Ti2ZrRuO8 (Immm)

This crystal was modelled from TiRuO4 (Cmmm; itself made from RuO2 by substitution) by replacing 50% of the Ru by Zr in an ordered pattern.

Structure relaxed by PBE in the program Quantum ESPRESSO. Also run on that structure: r2SCAN (VASP). Relaxed separately: the machine-learned potential SevenNet-0.

Computing times, on virtual CPUs of a shared server
Method | k-points | One run
PBE (Quantum ESPRESSO) | 7×7×7 | 4.7 min on 8 CPUs
r2SCAN (VASP) | 7×7×7 | not given
SevenNet-0 | n/a | under 1 s on 1 CPU
One run is the wall time to compute the 12-atom cell from scratch, at fixed geometry with those k-points, plus any analysis of its bands, orbitals and charges, which differs between methods.

The density of states is a broadened average over interpolated bands, and can be 20% or more from the value at the Fermi level itself. PBE often misses the gap of magnetic compounds like this one. The spins were started parallel, and another order may lie lower.

Property | PBE | SevenNet-0 | r2SCAN
Formation energy (eV/atom) | −2.547 | −2.561 | n/a
Spin moment per atom (μB) | 0.17 | n/a | 0.17
Volume per atom (Å³) | 11.32 | 11.44 | n/a
Bulk modulus (GPa) | n/a | 202 | n/a
Density of states within 0.4 eV of E_F (states/eV per atom) | 0.28 | n/a | 0.21

It has no band gap in PBE, and the states at the Fermi level are mainly Ru d and O p.

At 0 K, SevenNet-0 finds a vibration that is very soft or unstable. Its PBE energy of mixing from TiRuO4 and TiZrO4 in the Cmmm structure is +13 meV/atom.

{"space_group": "Immm (No. 71)", "abc_angstrom": [6.075, 6.665, 6.709], "angles": [90, 90, 90], "sites": [["O", "4g", 0, 0.1879, 0], ["O", "4h", 0.5, 0.1952, 0], ["O", "8m", 0.2391, 0, 0.2948], ["Ti", "4e", 0.2467, 0, 0], ["Zr", "2d", 0, 0.5, 0], ["Ru", "2c", 0, 0, 0.5]]}